Crystal record: CdAl2O4 (Cmcm)

CdAl2O4 was built from ZnAl2O4 (Cmcm; itself made from MgAl2O4 by substitution) by replacing Zn by Cd.

The geometry is from PBEsol (VASP, 520 eV cutoff) under symmetry constraints. Values from the machine-learned potential SevenNet-0 follow a separate relaxation.

Computing times, on virtual CPUs of a shared server
Method | k-points | One run
PBEsol (VASP) | 9×9×3 | 3.4 min on 1 CPU
SevenNet-0 | n/a | under 1 s on 1 CPU
One run is the wall time to compute the 14-atom cell from scratch, at fixed geometry with those k-points, plus any analysis of its bands, orbitals and charges, which differs between methods.

The crystal is orthorhombic (Cmcm). Its primitive cell in fractional coordinates:
a, b, c = 4.969, 4.969, 9.722 Å; α, β, γ = 90°, 90°, 146.27°
O 0.2349 0.7651 0.3984
O 0.2349 0.7651 0.1016
O 0.7651 0.2349 0.8984
O 0.9309 0.0691 0.25
O 0.7651 0.2349 0.6016
O 0.5 0.5 0
O 0.5 0.5 0.5
O 0.0691 0.9309 0.75
Al 0.8632 0.1368 0.4287
Al 0.1368 0.8632 0.9287
Al 0.1368 0.8632 0.5713
Al 0.8632 0.1368 0.0713
Cd 0.3891 0.6109 0.75
Cd 0.6109 0.3891 0.25

Al has 6 O at 1.85 to 2.06 Å; Cd has 6 O at 2.24 to 2.36 Å.

At 0 K, SevenNet-0 finds it unstable, with imaginary vibration in a supercell of 56 atoms (down to 57i cm⁻¹).

Property | PBEsol | SevenNet-0
Band gap (eV) | 2.64 | n/a
Formation energy (eV/atom) | −2.457 | −2.386
Volume per atom (Å³) | 9.52 | 9.79
Bulk modulus (GPa) | n/a | 182
Harmonic-mean electron mass (m_e) | 0.294 | n/a
Harmonic-mean hole mass (m_e) | 1.47 | n/a

In PBEsol the gap is indirect; the valence edge is mainly O p; the conduction edge is mainly O s and Cd s.